Relaxed structures: Ag2PbS3

Superlattices of Ag2PbS3 and Ag2PbSe3 were built with (001) interfaces. Each has n planes of S and then n of Se, and n was varied. Each stands free: its atoms and lattice relaxed, so the two kinds of layer share one in-plane lattice. The two pure crystals are given unstrained, in the same structure.

Ag4Pb2Se3S3 (Cm), 1 + 1 superlattice, relaxed in r2SCAN (VASP):
{"group": "Cm", "cell": {"a": 7.306, "b": 12.761, "c": 6.975, "beta": 90.65}, "sites": [["Ag", "4b", 0.1642, 0.1681, 0.4763], ["Ag", "4b", 0.3421, 0.3295, 0.0208], ["Pb", "2a", 0.1714, 0.5, 0.4806], ["Pb", "2a", 0.3224, 0, 0.9828], ["S", "2a", 0.3261, 0, 0.363], ["S", "4b", 0.3288, 0.333, 0.3778], ["Se", "2a", 0.1797, 0.5, 0.8744], ["Se", "4b", 0.165, 0.1721, 0.8617]]}

Ag4Pb2Se3S3 (Cm), 2 + 2 superlattice, relaxed in PBEsol (GPAW):
{"group": "Cm", "cell": {"a": 7.214, "b": 12.61, "c": 13.803, "beta": 90.17}, "sites": [["Ag", "4b", 0.1625, 0.1726, 0.5008], ["Ag", "4b", 0.1652, 0.1665, 0.9972], ["Ag", "4b", 0.3356, 0.3297, 0.2311], ["Ag", "4b", 0.3378, 0.3317, 0.7674], ["Pb", "2a", 0.1717, 0.5, 0.9919], ["Pb", "2a", 0.1799, 0.5, 0.4905], ["Pb", "2a", 0.3239, 0, 0.7466], ["Pb", "2a", 0.3251, 0, 0.2363], ["S", "2a", 0.1779, 0.5, 0.183], ["S", "2a", 0.3176, 0, 0.9381], ["S", "4b", 0.1657, 0.1688, 0.1799], ["S", "4b", 0.3345, 0.3283, 0.9448], ["Se", "2a", 0.1864, 0.5, 0.6905], ["Se", "2a", 0.3168, 0, 0.4363], ["Se", "4b", 0.1609, 0.1757, 0.6869], ["Se", "4b", 0.3382, 0.3275, 0.4223]]}

Ag4Pb2Se3S3 (Cm), 2 + 2 superlattice, relaxed in r2SCAN (VASP):
{"group": "Cm", "cell": {"a": 7.308, "b": 12.765, "c": 13.944, "beta": 90.2}, "sites": [["Ag", "4b", 0.1611, 0.1724, 0.5021], ["Ag", "4b", 0.1633, 0.1662, 0.996], ["Ag", "4b", 0.3373, 0.3289, 0.2311], ["Ag", "4b", 0.3402, 0.3327, 0.7681], ["Pb", "2a", 0.1692, 0.5, 0.9935], ["Pb", "2a", 0.1809, 0.5, 0.4884], ["Pb", "2a", 0.3222, 0, 0.2375], ["Pb", "2a", 0.3275, 0, 0.7441], ["S", "2a", 0.1681, 0.5, 0.1815], ["S", "2a", 0.3262, 0, 0.9341], ["S", "4b", 0.1695, 0.1655, 0.18], ["S", "4b", 0.328, 0.3323, 0.9464], ["Se", "2a", 0.1835, 0.5, 0.687], ["Se", "2a", 0.3214, 0, 0.4349], ["Se", "4b", 0.1657, 0.1736, 0.6893], ["Se", "4b", 0.3355, 0.3291, 0.4237]]}

Ag2PbSe3 (Cmc21), relaxed in r2SCAN (VASP):
{"group": "Cmc2_1", "cell": {"a": 13.053, "b": 7.47, "c": 7.121}, "sites": [["Ag", "8b", 0.1694, 0.1639, 0.4981], ["Pb", "4a", 0, 0.3252, 0.9821], ["Se", "4a", 0, 0.3228, 0.3705], ["Se", "8b", 0.1697, 0.1661, 0.8691]]}
